Relaxed structures from a DFT study of Zr on Al's site in AlN (P63mc)

They can include metastable forms and reference structures, such as a clean host or a free molecule. Learned potentials proposed many of the starting structures, and made any amorphous part.

A periodic cell (Al31N32Zr, charge +1), relaxed in r2SCAN:
64
Lattice="7.7677 2.6908 -4.9791 -1.5535 8.0724 -4.9791 7.7677 2.6908 4.9791" pbc="T T T"
N 4.66 9.878 -8.052
N 7.771 9.87 -8.05
Al 3.114 8.964 -7.462
Al 6.212 8.98 -7.464
N 4.676 6.27 -5.558
N 7.765 6.436 -5.615
N 3.14 8.96 -5.567
N 6.211 9 -5.569
N 9.333 8.992 -5.569
N 10.861 11.639 -5.568
Zr 7.766 4.485 -5.045
Al 3.114 7.17 -4.978
Al 6.181 7.234 -4.965
Al 9.349 7.228 -4.968
Al 4.667 9.869 -4.97
Al 7.772 9.858 -4.974
Al 10.876 9.866 -4.968
Al 12.397 12.506 -4.967
N 1.564 4.493 -3.08
N 4.659 4.483 -3.068
N 10.872 4.478 -3.071
N 3.109 7.174 -3.084
N 6.213 7.177 -3.068
N 9.31 7.169 -3.074
N 12.403 7.184 -3.082
N 7.77 9.847 -3.081
N 4.658 9.852 -3.08
N 10.873 9.866 -3.069
N 13.961 9.882 -3.082
N 7.765 4.486 -2.979
Al 3.103 3.585 -2.482
Al 1.565 6.282 -2.485
Al 4.656 6.28 -2.486
Al 10.864 6.274 -2.486
Al 3.108 8.957 -2.485
Al 6.214 8.973 -2.482
Al 9.328 8.964 -2.484
Al 12.424 8.971 -2.483
Al 6.183 3.576 -2.436
Al 9.348 3.571 -2.435
Al 7.761 6.311 -2.436
N 1.691 0.817 -0.635
N 3.096 3.579 -0.58
N 13.844 6.202 -0.634
N 4.655 6.281 -0.589
N 10.847 6.265 -0.59
N 9.344 8.944 -0.588
N 6.215 8.981 -0.58
N 6.203 3.595 -0.545
N 9.319 3.588 -0.544
N 7.755 6.285 -0.545
Al 3.173 1.79 0.013
Al 4.642 4.498 0.005
Al 7.763 4.488 0.033
Al 10.883 4.483 0.005
Al 6.192 7.183 0.005
Al 9.323 7.168 0.008
Al 12.36 7.175 0.014
Al 7.803 9.81 0.012
N 10.892 4.491 1.898
N 7.763 4.487 1.985
Al 6.163 3.564 2.442
Al 9.366 3.561 2.44
Al 7.762 6.334 2.44

A periodic cell (Al31N32Zr, charge -1, atomic moments summing to 1.1 μB), relaxed in r2SCAN:
64
Lattice="7.7677 2.6908 -4.9791 -1.5535 8.0724 -4.9791 7.7677 2.6908 4.9791" pbc="T T T"
N 4.657 9.864 -8.039
N 7.776 9.856 -8.033
Al 6.212 8.977 -7.454
Al 3.114 8.968 -7.447
N 7.76 6.619 -5.613
N 3.169 8.963 -5.557
N 6.199 9.028 -5.566
N 9.354 9.011 -5.561
N 10.854 11.61 -5.56
N 4.672 6.272 -5.539
Zr 7.769 4.483 -5.348
Al 3.11 7.172 -4.973
Al 4.671 9.893 -4.967
Al 7.776 9.866 -4.983
Al 0.052 7.118 -4.949
Al 9.341 7.241 -4.949
Al 6.187 7.257 -4.944
Al 10.883 9.861 -4.947
Al 12.381 12.506 -4.949
N 1.559 4.493 -3.084
N 10.887 4.482 -3.053
N 3.107 7.175 -3.079
N 9.32 7.178 -3.06
N 12.404 7.184 -3.091
N 7.779 9.844 -3.096
N 4.656 9.855 -3.084
N 13.961 9.883 -3.091
N 4.634 4.485 -3.047
N 7.761 4.488 -2.992
N 6.2 7.197 -3.047
N 10.883 9.861 -3.047
Al -0.009 3.639 -2.48
Al 3.082 3.57 -2.467
Al 6.217 3.598 -2.485
Al 9.307 3.595 -2.482
Al 1.565 6.277 -2.471
Al 4.655 6.28 -2.48
Al 7.759 6.27 -2.485
Al 10.867 6.277 -2.474
Al 3.114 8.959 -2.471
Al 6.217 8.999 -2.467
Al 9.325 8.963 -2.468
Al 12.446 8.958 -2.462
N 1.854 0.723 -0.646
N 3.095 3.578 -0.566
N 6.195 3.601 -0.569
N 9.32 3.588 -0.569
N 13.681 6.113 -0.632
N 4.654 6.281 -0.585
N 7.746 6.287 -0.569
N 10.816 6.26 -0.587
N 9.356 8.917 -0.579
N 6.216 8.982 -0.566
Al 3.183 1.777 0.031
Al 4.649 4.493 0.004
Al 7.76 4.488 0.016
Al 10.878 4.476 -0.003
Al 6.2 7.179 0.003
Al 9.304 7.152 0.012
Al 12.343 7.159 0.035
N 7.769 4.484 1.944
N 10.9 4.486 1.884
Al 6.165 3.568 2.5
Al 9.372 3.558 2.484

A periodic cell (Al31N32Zr, charge -3), relaxed in r2SCAN:
64
Lattice="7.7677 2.6908 -4.9791 -1.5535 8.0724 -4.9791 7.7677 2.6908 4.9791" pbc="T T T"
N 4.631 9.856 -7.974
N 7.807 9.737 -7.854
Al 3.048 8.989 -7.396
Al 6.193 8.965 -7.409
N 7.74 6.499 -5.611
N 4.642 6.288 -5.521
N 9.401 8.932 -5.511
N 3.08 8.982 -5.487
N 6.148 8.979 -5.541
N 10.946 11.609 -5.512
Zr 8.048 4.321 -5.255
Al 7.78 9.817 -5.09
Al 4.622 4.483 -4.934
Al 9.323 7.124 -4.893
Al 3.076 7.192 -4.93
Al 6.196 7.208 -4.934
Al 4.625 9.866 -4.934
Al 10.89 9.857 -4.906
Al 12.473 12.58 -4.893
Al -0.039 7.303 -4.848
N 7.762 9.774 -3.214
N 1.573 4.465 -3.057
N 12.39 7.215 -3.063
N 4.687 9.859 -3.057
N 13.929 9.879 -3.063
N 4.638 4.491 -3.042
N 3.126 7.164 -3.033
N 6.197 7.191 -3.042
N 9.315 7.205 -2.996
N 10.852 9.879 -3.005
N 11.006 4.516 -2.875
Al 9.272 3.616 -2.789
N 7.657 4.548 -2.755
Al -0.018 3.639 -2.499
Al 3.102 3.552 -2.474
Al 6.242 8.991 -2.473
Al 6.183 3.584 -2.427
Al 1.602 6.228 -2.406
Al 4.673 6.27 -2.447
Al 7.754 6.307 -2.426
Al 10.867 6.298 -2.43
Al 3.174 8.952 -2.406
Al 9.274 9.01 -2.417
Al 12.404 8.983 -2.437
N 1.881 0.706 -1.11
N 3.117 3.577 -0.583
N 13.775 6.191 -0.632
N 10.833 6.33 -0.562
N 6.227 8.964 -0.583
N 6.155 3.571 -0.518
N 9.335 3.578 -0.505
N 4.67 6.272 -0.549
N 7.752 6.338 -0.518
N 9.295 8.985 -0.508
Al 7.751 4.494 -0.105
Al 10.923 4.497 -0.111
Al 4.629 4.478 0.031
Al 6.202 7.204 0.031
Al 9.303 7.205 0.044
Al 2.978 1.761 0.13
N 10.951 4.534 1.765
N 7.718 4.513 1.887
Al 9.374 3.556 2.114
Al 6.16 3.577 2.48

A periodic cell (Al31N32Zr, charge -3, atomic moments summing to 1 μB), relaxed in r2SCAN:
64
Lattice="7.7677 2.6908 -4.9791 -1.5535 8.0724 -4.9791 7.7677 2.6908 4.9791" pbc="T T T"
N 4.631 9.856 -7.986
N 7.798 9.708 -7.861
Al 3.051 8.986 -7.41
Al 6.186 8.95 -7.414
N 7.71 6.481 -5.643
N 4.622 6.3 -5.531
N 9.394 8.92 -5.509
N 3.073 8.984 -5.5
N 6.146 8.985 -5.54
N 10.953 11.621 -5.509
Al 7.783 9.814 -5.079
Zr 8.039 4.328 -4.97
Al 4.62 4.494 -4.958
Al 6.185 7.205 -4.958
Al 9.315 7.084 -4.919
Al 3.064 7.199 -4.933
Al 4.621 9.867 -4.937
Al 10.889 9.857 -4.919
Al 12.504 12.608 -4.919
Al -0.029 7.303 -4.846
N 7.763 9.802 -3.2
N 1.57 4.454 -3.06
N 4.644 4.488 -3.059
N 6.202 7.187 -3.06
N 12.395 7.224 -3.076
N 4.695 9.867 -3.06
N 13.922 9.87 -3.077
N 3.119 7.168 -3.033
N 9.315 7.206 -3.007
N 10.85 9.88 -3.017
N 11.026 4.537 -2.881
Al 9.345 3.573 -2.664
N 7.686 4.531 -2.734
Al 3.105 3.55 -2.478
Al 4.672 6.271 -2.462
Al 6.245 8.989 -2.478
Al 6.176 3.577 -2.421
Al 1.597 6.213 -2.404
Al 7.758 6.316 -2.421
Al 10.877 6.311 -2.434
Al 3.185 8.963 -2.405
Al 9.278 9.008 -2.431
Al 12.399 8.985 -2.447
N 1.794 0.757 -1.043
N 13.776 6.226 -0.662
N 3.138 3.577 -0.592
N 9.355 3.567 -0.57
N 4.669 6.273 -0.568
N 10.827 6.328 -0.561
N 6.239 8.947 -0.592
N 6.161 3.571 -0.528
N 7.755 6.332 -0.528
N 9.291 8.99 -0.521
Al 7.762 4.487 -0.12
Al 10.927 4.496 -0.1
Al 4.634 4.485 0.022
Al 6.2 7.197 0.022
Al 9.3 7.208 0.042
Al 2.981 1.754 0.133
N 7.723 4.51 1.827
N 10.927 4.519 1.779
Al 9.343 3.574 2.179
Al 6.175 3.6 2.47
Al 7.737 6.305 2.47

A periodic cell (Al31N32Zr, charge -2, atomic moments summing to 0.6 μB), relaxed in r2SCAN:
64
Lattice="7.7677 2.6908 -4.9791 -1.5535 8.0724 -4.9791 7.7677 2.6908 4.9791" pbc="T T T"
N 4.666 9.849 -8.034
N 7.772 9.851 -8.028
Al 3.119 8.96 -7.444
Al 6.219 8.96 -7.445
N 7.735 6.654 -5.581
N 3.167 8.967 -5.553
N 6.192 9.039 -5.558
N 9.358 9.012 -5.557
N 10.861 11.6 -5.563
N 4.661 6.272 -5.525
Zr 7.817 4.514 -5.411
Al 3.1 7.174 -4.971
Al 4.665 9.907 -4.961
Al 7.776 9.874 -4.98
Al 4.568 4.461 -4.925
Al 0.05 7.098 -4.942
Al 9.336 7.235 -4.944
Al 6.166 7.268 -4.93
Al 10.889 9.856 -4.939
Al 12.383 12.506 -4.94
N 1.552 4.515 -3.102
N 10.889 4.485 -3.051
N 3.102 7.181 -3.077
N 9.323 7.187 -3.057
N 12.415 7.177 -3.08
N 4.651 9.87 -3.078
N 7.787 9.866 -3.096
N 13.988 9.872 -3.086
N 4.598 4.478 -3.031
N 7.75 4.489 -3.017
N 6.183 7.212 -3.037
N 10.902 9.852 -3.04
Al 0.036 3.581 -2.453
Al 6.2 3.595 -2.512
Al 9.3 3.6 -2.505
Al 1.561 6.277 -2.468
Al 4.645 6.277 -2.473
Al 7.754 6.274 -2.509
Al 10.873 6.281 -2.475
Al 3.118 8.967 -2.469
Al 6.22 9.027 -2.461
Al 9.326 8.975 -2.47
Al 3.021 3.535 -2.44
Al 12.479 8.945 -2.449
N 1.865 0.689 -0.623
N 6.183 3.595 -0.605
N 9.328 3.584 -0.602
N 13.673 6.11 -0.584
N 4.658 6.28 -0.578
N 7.745 6.291 -0.601
N 10.81 6.257 -0.591
N 9.356 8.912 -0.584
N 6.214 8.973 -0.56
N 3.106 3.587 -0.54
Al 3.17 1.779 0.033
Al 4.663 4.492 0.015
Al 7.756 4.482 -0.032
Al 10.882 4.471 -0.012
Al 9.298 7.147 0.004
Al 6.209 7.171 0.011
N 7.751 4.464 1.827
N 10.923 4.469 1.864
Al 6.203 3.591 2.544
Al 9.352 3.619 2.502

A periodic cell (Al31N32Zr, charge -2, atomic moments summing to 1.5 μB), relaxed in r2SCAN:
64
Lattice="7.7677 2.6908 -4.9791 -1.5535 8.0724 -4.9791 7.7677 2.6908 4.9791" pbc="T T T"
N 7.774 9.845 -8.031
N 4.652 9.86 -8.044
Al 3.103 8.975 -7.434
Al 6.206 8.969 -7.45
N 0.308 8.697 -5.681
N 7.683 6.698 -5.648
N 9.365 8.969 -5.551
N 6.159 9.053 -5.567
N 10.876 11.609 -5.567
N 4.639 6.29 -5.545
N 3.121 8.997 -5.544
Zr 7.88 4.544 -5.3
Al 9.33 7.109 -4.961
Al 3.074 7.196 -4.978
Al 7.779 9.832 -4.999
Al 4.634 9.911 -4.965
Al 10.879 9.851 -4.953
Al 12.396 12.526 -4.957
Al 6.146 7.279 -4.949
N 1.566 4.495 -3.106
N 4.638 4.487 -3.072
N 3.099 7.171 -3.08
N 6.192 7.193 -3.053
N 12.407 7.196 -3.08
N 7.769 9.836 -3.118
N 4.653 9.857 -3.077
N 10.876 9.87 -3.051
N 13.958 9.878 -3.105
N 7.742 4.476 -2.954
N 10.892 4.479 -3.041
N 9.322 7.186 -3.048
Al 0.008 3.633 -2.476
Al 3.079 3.568 -2.468
Al 6.204 3.594 -2.48
Al 9.305 3.597 -2.493
Al 1.563 6.26 -2.456
Al 4.65 6.274 -2.485
Al 7.764 6.264 -2.499
Al 10.863 6.275 -2.483
Al 3.11 8.956 -2.48
Al 6.217 8.992 -2.478
Al 9.317 8.966 -2.477
Al 12.438 8.974 -2.464
N 3.198 3.643 -0.6
N 6.209 3.612 -0.567
N 9.338 3.57 -0.574
N 13.755 6.152 -0.627
N 4.667 6.298 -0.59
N 7.756 6.28 -0.573
N 10.842 6.255 -0.595
N 9.357 8.893 -0.586
N 6.214 8.971 -0.578
Al 3.045 1.84 0.017
Al 4.687 4.522 0.01
Al 7.777 4.475 0.005
Al 10.895 4.468 -0.023
Al 9.321 7.138 -0.002
Al 6.21 7.179 -0.003
Al 12.374 7.166 0.017
Al 7.819 9.772 0.028
N 7.755 4.461 1.934
N 10.913 4.489 1.856
Al 6.163 3.572 2.5
Al 9.386 3.565 2.464

A periodic cell (Al31N32Zr, atomic moments summing to 0.6 μB), relaxed in r2SCAN:
64
Lattice="7.7677 2.6908 -4.9791 -1.5535 8.0724 -4.9791 7.7677 2.6908 4.9791" pbc="T T T"
N 4.657 9.877 -8.044
N 7.772 9.864 -8.035
Al 3.116 8.971 -7.453
Al 6.206 8.985 -7.457
N 4.669 6.266 -5.551
N 7.741 6.552 -5.624
N 3.145 8.958 -5.562
N 6.196 9.017 -5.566
N 9.339 9.003 -5.563
N 10.857 11.625 -5.563
Zr 7.809 4.541 -5.184
Al 3.108 7.166 -4.974
Al 9.339 7.24 -4.954
Al 4.658 9.881 -4.969
Al 7.768 9.862 -4.977
Al 10.875 9.866 -4.957
Al 12.387 12.516 -4.957
Al 6.164 7.254 -4.95
N 1.566 4.497 -3.081
N 4.647 4.482 -3.056
N 10.882 4.476 -3.058
N 3.11 7.171 -3.081
N 6.207 7.184 -3.054
N 9.311 7.177 -3.064
N 12.397 7.186 -3.085
N 4.656 9.848 -3.083
N 7.77 9.841 -3.089
N 10.871 9.868 -3.058
N 13.951 9.887 -3.086
N 7.772 4.498 -2.951
Al 3.095 3.578 -2.473
Al 6.209 3.599 -2.464
Al -0.008 3.663 -2.524
Al 1.566 6.284 -2.476
Al 4.657 6.276 -2.48
Al 10.859 6.272 -2.478
Al 3.111 8.953 -2.476
Al 6.213 8.979 -2.474
Al 9.323 8.963 -2.474
Al 12.424 8.968 -2.474
Al 9.325 3.593 -2.449
Al 7.763 6.288 -2.439
N 1.764 0.738 -0.65
N 3.08 3.571 -0.571
N 6.193 3.598 -0.55
N 13.779 6.155 -0.642
N 4.647 6.275 -0.584
N 10.837 6.262 -0.588
N 9.347 8.925 -0.582
N 6.209 8.975 -0.573
N 9.314 3.588 -0.541
N 7.749 6.283 -0.534
Al 3.16 1.768 0.026
Al 4.636 4.489 0.005
Al 7.755 4.484 0.039
Al 10.881 4.48 0.003
Al 6.186 7.18 0.006
Al 9.32 7.158 0.012
Al 12.371 7.154 0.025
Al 7.807 9.795 0.027
N 10.895 4.49 1.893
N 7.759 4.486 2.01
Al 6.146 3.556 2.473
Al 9.38 3.553 2.459

A periodic cell (Al31N32Zr, charge -2, atomic moments summing to 1.5 μB), relaxed in r2SCAN:
64
Lattice="7.7677 2.6908 -4.9791 -1.5535 8.0724 -4.9791 7.7677 2.6908 4.9791" pbc="T T T"
N 7.793 9.828 -7.979
N 4.631 9.887 -8.011
Al 6.196 9 -7.451
Al 3.077 9.003 -7.437
N 7.705 6.513 -5.659
N 4.617 6.325 -5.556
N 6.177 9.026 -5.568
N 3.106 9.013 -5.537
N 9.362 8.968 -5.542
N 10.923 11.663 -5.54
Zr 7.99 4.389 -4.955
Al 3.06 7.223 -4.964
Al 6.177 7.236 -4.986
Al 4.641 9.896 -4.961
Al 7.781 9.856 -5.033
Al 10.875 9.891 -4.954
Al 9.302 7.129 -4.945
Al -0.057 7.227 -4.928
Al 12.493 12.638 -4.944
N 7.76 9.844 -3.155
N 1.559 4.499 -3.081
N 4.639 4.516 -3.083
N 3.108 7.199 -3.064
N 6.197 7.208 -3.085
N 12.386 7.234 -3.092
N 4.67 9.89 -3.081
N 10.848 9.902 -3.052
N 13.93 9.903 -3.091
N 10.939 4.515 -3.003
N 9.305 7.22 -3.033
N 7.681 4.554 -2.766
Al -0.028 3.646 -2.515
Al 3.1 3.601 -2.497
Al 9.3 3.62 -2.546
Al 4.659 6.3 -2.487
Al 10.856 6.31 -2.469
Al 6.216 8.999 -2.5
Al 9.294 9.008 -2.458
Al 12.398 9.009 -2.471
Al 6.164 3.604 -2.428
Al 1.577 6.27 -2.447
Al 7.746 6.343 -2.427
Al 3.144 8.988 -2.445
N 1.847 0.756 -0.872
N 13.765 6.255 -0.674
N 3.133 3.627 -0.616
N 9.349 3.596 -0.579
N 4.652 6.301 -0.591
N 10.82 6.319 -0.586
N 6.211 8.945 -0.621
N 9.295 8.985 -0.558
N 6.172 3.609 -0.529
N 7.745 6.331 -0.529
Al 7.767 4.504 -0.058
Al 10.913 4.514 -0.057
Al 4.635 4.524 0.005
Al 6.184 7.202 0.007
Al 9.297 7.212 0.019
Al 12.373 7.211 -0.004
Al 3.065 1.84 0.051
N 10.909 4.535 1.821
N 7.757 4.511 1.899
Al 9.369 3.581 2.315
Al 6.166 3.616 2.468

A periodic cell (Al31N32Zr, charge -2, atomic moments summing to 0.4 μB), relaxed in r2SCAN:
64
Lattice="7.7677 2.6908 -4.9791 -1.5535 8.0724 -4.9791 7.7677 2.6908 4.9791" pbc="T T T"
N 4.627 9.869 -8.01
N 7.79 9.769 -7.933
Al 3.056 8.99 -7.426
Al 6.188 8.975 -7.441
N 7.745 6.487 -5.616
N 6.156 8.992 -5.567
N 4.641 6.29 -5.543
N 3.085 8.985 -5.522
N 9.369 8.96 -5.543
N 10.907 11.623 -5.543
Zr 7.967 4.369 -5.131
Al 7.765 9.843 -5.077
Al 4.608 4.487 -4.956
Al 3.076 7.193 -4.959
Al 6.186 7.219 -4.956
Al 4.626 9.873 -4.957
Al 9.321 7.173 -4.929
Al -0.025 7.27 -4.891
Al 10.875 9.866 -4.938
Al 12.43 12.559 -4.929
N 7.754 9.807 -3.199
N 1.556 4.476 -3.075
N 4.62 4.493 -3.061
N 3.112 7.173 -3.062
N 6.186 7.206 -3.062
N 12.388 7.214 -3.077
N 4.671 9.868 -3.075
N 13.928 9.883 -3.077
N 9.302 7.203 -3.031
N 10.846 9.883 -3.036
N 10.972 4.515 -2.95
N 7.636 4.561 -2.816
Al 9.265 3.622 -2.696
Al -0.027 3.642 -2.516
Al 3.086 3.566 -2.487
Al 4.659 6.279 -2.472
Al 10.857 6.299 -2.461
Al 6.223 8.998 -2.487
Al 12.399 8.987 -2.46
Al 6.16 3.596 -2.437
Al 1.583 6.249 -2.444
Al 7.734 6.322 -2.437
Al 3.148 8.959 -2.444
Al 9.278 9.003 -2.447
N 1.832 0.733 -1.007
N 3.097 3.584 -0.589
N 9.317 3.589 -0.58
N 13.789 6.194 -0.636
N 4.654 6.281 -0.572
N 10.826 6.317 -0.587
N 6.213 8.978 -0.589
N 6.156 3.582 -0.535
N 7.743 6.332 -0.535
N 9.296 8.979 -0.543
Al 7.744 4.498 -0.084
Al 10.893 4.498 -0.099
Al 4.623 4.489 0.015
Al 6.191 7.205 0.015
Al 9.298 7.202 0.023
Al 3.01 1.767 0.091
N 10.918 4.526 1.781
N 7.729 4.507 1.895
Al 9.364 3.562 2.203
Al 6.154 3.584 2.464

A periodic cell (Al77N78Zr, charge +1), relaxed in r2SCAN:
156
Lattice="10.8748 2.6908 4.9791 6.2141 5.3816 -9.9581 -1.5535 8.0724 9.9581" pbc="T T T"
Al 7.802 6.26 -7.411
N 10.867 6.274 -5.553
N 4.654 6.276 -5.539
N 7.772 6.276 -5.534
Al 4.663 4.481 -4.958
Al 7.768 4.481 -4.951
Al 6.213 7.177 -4.963
Al 9.325 7.176 -4.952
Al 12.414 7.167 -4.964
N 4.665 4.485 -3.062
N 7.769 4.484 -3.055
N 6.213 7.177 -3.068
N 9.323 7.173 -3.056
N 12.426 7.173 -3.062
N 15.536 7.177 -3.073
N 7.771 9.859 -3.067
N 10.872 9.866 -3.07
N 13.981 9.864 -3.074
Al 3.114 3.59 -2.486
Al 6.216 3.584 -2.477
Al 4.663 6.281 -2.477
Al 7.764 6.281 -2.477
Al 10.873 6.276 -2.465
Al 13.978 6.274 -2.476
Al 6.216 8.968 -2.476
Al 9.323 8.968 -2.475
Al 12.419 8.968 -2.476
Al 15.503 8.951 -2.437
N 3.101 3.584 -0.58
N 6.213 3.585 -0.58
N 4.662 6.28 -0.578
N 7.765 6.28 -0.58
N 10.879 6.27 -0.554
N 13.988 6.28 -0.581
N 6.216 8.97 -0.577
N 9.328 8.963 -0.58
N 12.432 8.971 -0.581
N 7.796 11.634 -0.584
N 4.665 11.672 -0.578
N 10.883 11.653 -0.58
N 13.985 11.66 -0.58
Al 3.188 1.793 0.013
Al 4.666 4.488 0.009
Al 7.759 4.49 0
Al 10.878 4.482 0.038
Al 1.591 4.551 0.012
Al 3.121 7.194 0.014
Al 6.213 7.177 0.012
Al 9.315 7.177 0.001
Al 12.44 7.182 0.002
Al 4.666 9.865 0.014
Al 7.778 9.851 0.011
Al 10.876 9.863 0.011
Al 13.977 9.871 0.021
Al 6.258 12.495 0.014
Al 9.338 12.549 0.01
Al 12.43 12.553 0.01
N 3.108 1.791 1.907
N 1.551 4.486 1.905
N 4.652 4.486 1.906
N 7.746 4.49 1.897
N 3.111 7.179 1.911
N 6.212 7.177 1.912
N 9.307 7.188 1.898
N 12.447 7.192 1.899
N 4.663 9.872 1.912
N 7.765 9.87 1.909
N 10.876 9.866 1.911
N 13.987 9.874 1.914
N 12.428 12.549 1.909
N 6.217 12.561 1.907
N 9.322 12.556 1.91
N 15.536 12.557 1.917
N 0.001 1.794 1.998
N 10.877 4.483 1.993
Al 9.268 3.556 2.438
Al 10.878 6.341 2.438
Al 3.107 3.588 2.504
Al 6.197 3.584 2.497
Al 1.559 6.288 2.502
Al 4.66 6.28 2.5
Al 7.762 6.281 2.49
Al 3.112 8.971 2.5
Al 6.216 8.971 2.501
Al 9.317 8.983 2.498
Al 12.436 8.987 2.5
Al 4.663 11.659 2.506
Al 7.775 11.658 2.508
Al 10.874 11.658 2.504
Al 13.983 11.664 2.507
Al 9.328 14.344 2.509
Al 12.421 14.335 2.501
N 9.177 3.505 4.343
N 10.876 6.444 4.342
N -0.002 3.597 4.418
N 3.096 3.583 4.4
N 6.174 3.579 4.396
N 1.558 6.276 4.397
N 4.66 6.279 4.399
N 7.772 6.274 4.397
N 3.113 8.969 4.397
N 6.216 8.97 4.401
N 9.307 9.004 4.399
N 12.442 9.007 4.399
N 4.662 11.664 4.403
N 7.763 11.669 4.405
N 10.867 11.661 4.403
N 13.986 11.672 4.405
N 12.404 14.322 4.402
Zr 10.877 4.483 4.909
Al 1.556 4.486 4.999
Al 4.638 4.487 4.991
Al 7.69 4.483 4.99
Al 3.109 7.177 4.989
Al 6.207 7.179 4.989
Al 9.283 7.24 4.989
Al 1.567 9.869 4.979
Al 4.664 9.867 4.989
Al 7.756 9.884 4.996
Al 10.873 9.878 4.993
Al 12.418 12.539 4.998
Al 9.318 12.556 5
Al 13.945 15.183 4.992
N 0.009 7.154 6.876
N 3.112 7.174 6.888
N 6.217 7.174 6.886
N 9.322 7.175 6.882
N 1.578 9.872 6.876
N 4.67 9.867 6.885
N 7.77 9.871 6.897
N 10.876 9.867 6.896
N 9.321 12.556 6.904
N 12.427 12.554 6.9
Al 0.058 8.938 7.418
Al 1.568 6.265 7.477
Al 4.665 6.276 7.48
Al 7.765 6.28 7.482
Al 10.874 6.317 7.521
Al 3.128 8.966 7.475
Al 6.218 8.968 7.478
Al 9.321 8.975 7.481
Al 7.768 11.662 7.494
Al 10.873 11.66 7.492
N 0.149 8.888 9.321
N 3.149 8.962 9.374
N 6.225 8.964 9.376
N 9.325 8.965 9.376
N 7.775 11.662 9.405
N 10.874 11.661 9.402
Al 9.316 7.177 9.98
Al 4.685 9.866 9.971
Al 7.772 9.854 9.96
Al 10.879 9.853 9.959
N 7.765 9.844 11.858
N 4.662 9.863 11.87
Al 9.325 8.965 12.453

A periodic cell (Al77N78Zr, charge -1, atomic moments summing to 1.1 μB), relaxed in r2SCAN:
156
Lattice="10.8748 2.6908 4.9791 6.2141 5.3816 -9.9581 -1.5535 8.0724 9.9581" pbc="T T T"
Al 7.761 6.286 -7.476
N 4.648 6.273 -5.562
N 7.771 6.277 -5.56
N 10.867 6.273 -5.557
Al 4.655 4.488 -4.974
Al 7.762 4.495 -4.973
Al 6.208 7.181 -5.006
Al 9.316 7.175 -4.976
Al 12.419 7.172 -4.972
N 4.659 4.483 -3.072
N 7.769 4.485 -3.071
N 6.214 7.179 -3.092
N 9.324 7.172 -3.073
N 12.424 7.174 -3.068
N 15.528 7.158 -3.063
N 7.771 9.86 -3.078
N 10.864 9.87 -3.07
N 13.961 9.869 -3.062
Al 3.095 3.581 -2.48
Al 6.213 3.588 -2.488
Al 4.664 6.28 -2.495
Al 7.763 6.282 -2.497
Al 10.874 6.273 -2.477
Al 13.977 6.274 -2.482
Al 6.214 8.969 -2.492
Al 9.319 8.965 -2.484
Al 12.419 8.969 -2.48
Al 15.541 8.974 -2.5
N 3.108 3.588 -0.575
N 6.218 3.587 -0.59
N 4.669 6.283 -0.59
N 7.766 6.281 -0.6
N 10.878 6.27 -0.575
N 13.982 6.277 -0.591
N 6.218 8.965 -0.587
N 9.332 8.954 -0.59
N 12.426 8.971 -0.586
N 7.811 11.601 -0.583
N 4.667 11.669 -0.572
N 10.887 11.652 -0.58
N 13.983 11.662 -0.581
Al 3.191 1.781 0.024
Al 4.665 4.488 0.003
Al 7.764 4.492 -0.003
Al 1.581 4.561 0.02
Al 3.131 7.202 0.008
Al 6.22 7.173 0.007
Al 9.32 7.169 -0.003
Al 12.435 7.179 -0.001
Al 7.784 9.837 0.01
Al 4.67 9.873 0.008
Al 10.876 9.859 0.009
Al 13.982 9.867 0.003
Al 6.272 12.502 0.023
Al 9.333 12.552 0.007
Al 12.434 12.555 0.009
Al 10.879 4.483 0.051
N 3.127 1.799 1.919
N 1.562 4.502 1.915
N 4.656 4.493 1.902
N 7.744 4.492 1.88
N 3.116 7.183 1.906
N 6.22 7.173 1.909
N 9.305 7.19 1.88
N 12.448 7.196 1.88
N 4.664 9.865 1.908
N 7.765 9.864 1.908
N 10.872 9.861 1.909
N 13.989 9.876 1.903
N 6.22 12.544 1.919
N 12.426 12.549 1.906
N 9.323 12.556 1.91
N 15.537 12.566 1.911
N -0.001 1.796 1.976
N 10.88 4.482 1.962
Al 3.104 3.592 2.496
Al 6.205 3.593 2.503
Al 9.269 3.557 2.492
Al 1.559 6.287 2.498
Al 4.664 6.282 2.499
Al 7.784 6.269 2.502
Al 10.878 6.339 2.491
Al 3.111 8.972 2.497
Al 6.216 8.967 2.499
Al 9.316 8.97 2.505
Al 12.437 8.978 2.499
Al 4.661 11.663 2.498
Al 7.77 11.659 2.503
Al 10.873 11.655 2.498
Al 13.987 11.667 2.496
Al 9.329 14.35 2.505
Al 12.431 14.341 2.507
N 9.032 3.423 4.341
N 10.875 6.61 4.339
N -0.007 3.605 4.395
N 3.087 3.588 4.396
N 6.137 3.585 4.398
N 1.561 6.283 4.393
N 4.654 6.284 4.4
N 7.764 6.277 4.406
N 3.111 8.972 4.391
N 6.209 8.973 4.399
N 9.284 9.028 4.4
N 12.463 9.036 4.395
N 4.658 11.663 4.4
N 7.758 11.674 4.401
N 10.861 11.653 4.395
N 13.992 11.677 4.397
N 12.388 14.291 4.401
Zr 10.877 4.483 4.627
Al 1.542 4.487 4.981
Al 4.623 4.49 4.991
Al 7.686 4.469 5.001
Al 3.104 7.184 4.99
Al 6.21 7.178 4.989
Al 9.293 7.245 5
Al 1.559 9.871 4.979
Al 4.658 9.871 4.985
Al 7.748 9.893 4.995
Al 10.87 9.866 4.985
Al 12.413 12.527 4.993
Al 9.316 12.557 4.988
Al 13.931 15.188 5.001
N 0.012 7.151 6.862
N 3.109 7.178 6.89
N 6.21 7.179 6.888
N 9.307 7.19 6.893
N 1.583 9.873 6.861
N 4.67 9.869 6.879
N 7.764 9.877 6.893
N 10.875 9.868 6.889
N 12.423 12.546 6.893
N 9.322 12.556 6.887
Al 1.559 6.268 7.481
Al 4.661 6.279 7.481
Al 7.767 6.279 7.477
Al 10.872 6.274 7.458
Al 0.059 8.937 7.471
Al 3.12 8.974 7.484
Al 6.216 8.972 7.476
Al 9.32 8.973 7.478
Al 7.77 11.667 7.487
Al 10.868 11.657 7.486
N 0.292 8.808 9.319
N 3.186 8.965 9.379
N 6.234 8.965 9.371
N 9.326 8.971 9.369
N 7.774 11.664 9.387
N 10.873 11.66 9.387
Al 9.322 7.18 9.966
Al 4.7 9.871 9.975
Al 7.779 9.861 9.96
Al 10.878 9.859 9.96
N 7.764 9.841 11.842
N 4.671 9.869 11.874
Al 9.326 8.988 12.461
